Relaxed structures: Ti4N

The amount of F in Ti4N was varied, by putting it in place of one N atom in cells of 40 and 20 atoms. In each cell the atoms and the lattice relaxed.

Ti4N (Pm-3m), relaxed in optPBE-vdW (VASP):
{"group": "Pm-3m", "cell": {"a": 4.174}, "sites": [["N", "1b", 0.5, 0.5, 0.5], ["Ti", "1a", 0, 0, 0], ["Ti", "3c", 0, 0.5, 0.5]]}

Ti4N (Pm-3m), relaxed in optB88-vdW (Quantum ESPRESSO):
{"group": "Pm-3m", "cell": {"a": 4.156}, "sites": [["N", "1b", 0.5, 0.5, 0.5], ["Ti", "1a", 0, 0, 0], ["Ti", "3c", 0, 0.5, 0.5]]}

F substituting for N in Ti4N (Pm-3m), 12.5% F, relaxed in r2SCAN (our DFT code):
{"group": "Pm-3m", "cell": {"a": 8.331}, "sites": [["F", "1a", 0, 0, 0], ["N", "1b", 0.5, 0.5, 0.5], ["N", "3c", 0, 0.5, 0.5], ["N", "3d", 0, 0, 0.5], ["Ti", "6e", 0, 0, 0.258], ["Ti", "6f", 0.2499, 0.5, 0.5], ["Ti", "8g", 0.248, 0.248, 0.248], ["Ti", "12h", 0, 0.2509, 0.5]]}

F substituting for N in Ti4N (Pm-3m), 12.5% F, relaxed in PBEsol (our DFT code):
{"group": "Pm-3m", "cell": {"a": 8.255}, "sites": [["F", "1a", 0, 0, 0], ["N", "1b", 0.5, 0.5, 0.5], ["N", "3c", 0, 0.5, 0.5], ["N", "3d", 0, 0, 0.5], ["Ti", "6e", 0, 0, 0.2578], ["Ti", "6f", 0.25, 0.5, 0.5], ["Ti", "8g", 0.2481, 0.2481, 0.2481], ["Ti", "12h", 0, 0.251, 0.5]]}

F substituting for N in Ti4N (Pm-3m), 12.5% F, relaxed in optPBE-vdW (VASP):
{"group": "Pm-3m", "cell": {"a": 8.363}, "sites": [["F", "1a", 0, 0, 0], ["N", "1b", 0.5, 0.5, 0.5], ["N", "3c", 0, 0.5, 0.5], ["N", "3d", 0, 0, 0.5], ["Ti", "6e", 0, 0, 0.2584], ["Ti", "6f", 0.25, 0.5, 0.5], ["Ti", "8g", 0.2481, 0.2481, 0.2481], ["Ti", "12h", 0, 0.2511, 0.5]]}

F substituting for N in Ti4N (Pm-3m), 12.5% F, relaxed in HSE06 (our DFT code):
{"group": "Pm-3m", "cell": {"a": 8.305}, "sites": [["F", "1a", 0, 0, 0], ["N", "1b", 0.5, 0.5, 0.5], ["N", "3c", 0, 0.5, 0.5], ["N", "3d", 0, 0, 0.5], ["Ti", "6e", 0, 0, 0.2588], ["Ti", "6f", 0.2497, 0.5, 0.5], ["Ti", "8g", 0.248, 0.248, 0.248], ["Ti", "12h", 0, 0.2506, 0.5]]}

F substituting for N in Ti4N (Pm-3m), 25% F, relaxed in r2SCAN (our DFT code):
{"group": "Im-3m", "cell": {"a": 8.35}, "sites": [["F", "2a", 0, 0, 0], ["N", "6b", 0, 0, 0.5], ["Ti", "8c", 0.25, 0.25, 0.25], ["Ti", "12d", 0, 0.25, 0.5], ["Ti", "12e", 0, 0, 0.2583]]}

F substituting for N in Ti4N (Pm-3m), 25% F, relaxed in PBEsol (our DFT code):
{"group": "Im-3m", "cell": {"a": 8.273}, "sites": [["F", "2a", 0, 0, 0], ["N", "6b", 0, 0, 0.5], ["Ti", "8c", 0.25, 0.25, 0.25], ["Ti", "12d", 0, 0.25, 0.5], ["Ti", "12e", 0, 0, 0.2581]]}

F substituting for N in Ti4N (Pm-3m), 25% F, relaxed in optPBE-vdW (VASP):
{"group": "Im-3m", "cell": {"a": 8.384}, "sites": [["F", "2a", 0, 0, 0], ["N", "6b", 0, 0, 0.5], ["Ti", "8c", 0.25, 0.25, 0.25], ["Ti", "12d", 0, 0.25, 0.5], ["Ti", "12e", 0, 0, 0.2587]]}

F substituting for N in Ti4N (Pm-3m), 25% F, relaxed in optB88-vdW (Quantum ESPRESSO):
{"group": "Im-3m", "cell": {"a": 8.344}, "sites": [["F", "2a", 0, 0, 0], ["N", "6b", 0, 0, 0.5], ["Ti", "8c", 0.25, 0.25, 0.25], ["Ti", "12d", 0, 0.25, 0.5], ["Ti", "12e", 0, 0, 0.2582]]}

F substituting for N in Ti4N (Pm-3m), 25% F, relaxed in HSE06 (our DFT code):
{"group": "Im-3m", "cell": {"a": 8.32}, "sites": [["F", "2a", 0, 0, 0], ["N", "6b", 0, 0, 0.5], ["Ti", "8c", 0.25, 0.25, 0.25], ["Ti", "12d", 0, 0.25, 0.5], ["Ti", "12e", 0, 0, 0.2587]]}
